Computed properties of KNaMgCl4 (I4mm)

The starting structure is that of K2MgCl4 (I4/mmm), with half of the K replaced by Na in one ordered arrangement.

Method
PBEsol: plane-wave DFT (VASP), gave the structure
G0W0@PBE: many-body GW (VASP), at the PBEsol geometry
SevenNet-0: machine-learned potential, relaxed for itself
SCAN: meta-GGA DFT (VASP), at the PBEsol geometry

Computing times, on virtual CPUs of a shared server
Method | k-points | One run
PBEsol (VASP) | 5×5×5 | not given
SCAN (VASP) | 5×5×5 | not given
HSE06@PBE (GPAW) | 3×3×3 | 3.7 min on 2 CPUs
G0W0@PBE (VASP) | 2×2×2 | not given
SevenNet-0 | n/a | under 1 s on 1 CPU
One run is the wall time to compute the 7-atom cell from scratch, at fixed geometry with those k-points, plus any analysis of its bands, orbitals and charges, which differs between methods.

A machine-learned potential finds that this structure, once disturbed, distorts and gains at least 24 meV per atom. The G0W0@PBE gap is rough, as its k-mesh is coarse.

Structure
The crystal is tetragonal (I4mm). Its primitive cell in extended XYZ format, in Å:
7
Lattice="-4.8934 0 0 0 4.8934 0 2.4467 -2.4467 -7.4252" pbc="T T T"
Na 0 0 -5.314
Mg 0 0 -0.023
Cl 0 0 -2.514
Cl -2.447 2.447 -5.007
Cl -2.447 0 -7.38
Cl 0 2.447 -7.38
K -2.447 2.447 -2.083

Mg has 6 Cl at 2.44 to 2.49 Å.

Properties
Property | Method and value
Band gap (eV) | PBEsol gives 4.51, G0W0@PBE gives 7.28, SCAN gives 5.34
Formation energy (eV/atom) | PBEsol gives −1.866, SevenNet-0 gives −1.899
Volume per atom (Å³) | PBEsol gives 25.40, SevenNet-0 gives 26.60
Harmonic-mean electron mass (m_e) | PBEsol gives 0.405
Harmonic-mean hole mass (m_e) | PBEsol gives 1.83

In PBEsol the gap is indirect; the valence edge is mainly Cl p; the conduction edge is mainly Cl s and Na s.

Stability
At 0 K, SevenNet-0 finds it unstable, with imaginary vibration at the zone centre (down to 79i cm⁻¹).